Relaxed structures: ReSeO6

Hydrostatic pressure was applied to ReSeO6. The atoms and the lattice relaxed at each pressure.

ReSeO6 (P6/mmm), at 1.5 GPa, relaxed in LDA (VASP):
{"group": "P6/mmm", "cell": {"a": 7.158, "c": 7.469}, "sites": [["O", "6i", 0, 0.5, 0.244], ["O", "6l", 0.2104, 0.4209, 0], ["O", "6m", 0.2026, 0.4052, 0.5], ["Re", "3f", 0, 0.5, 0], ["Se", "3g", 0, 0.5, 0.5]]}

ReSeO6 (P6/mmm), at 3 GPa, relaxed in LDA (VASP):
{"group": "P6/mmm", "cell": {"a": 7.132, "c": 7.438}, "sites": [["O", "6i", 0, 0.5, 0.2449], ["O", "6l", 0.2096, 0.4192, 0], ["O", "6m", 0.2024, 0.4048, 0.5], ["Re", "3f", 0, 0.5, 0], ["Se", "3g", 0, 0.5, 0.5]]}

ReSeO6 (P6/mmm), at 4.5 GPa, relaxed in LDA (VASP):
{"group": "P6/mmm", "cell": {"a": 7.107, "c": 7.408}, "sites": [["O", "6i", 0, 0.5, 0.2456], ["O", "6l", 0.2088, 0.4176, 0], ["O", "6m", 0.2021, 0.4042, 0.5], ["Re", "3f", 0, 0.5, 0], ["Se", "3g", 0, 0.5, 0.5]]}
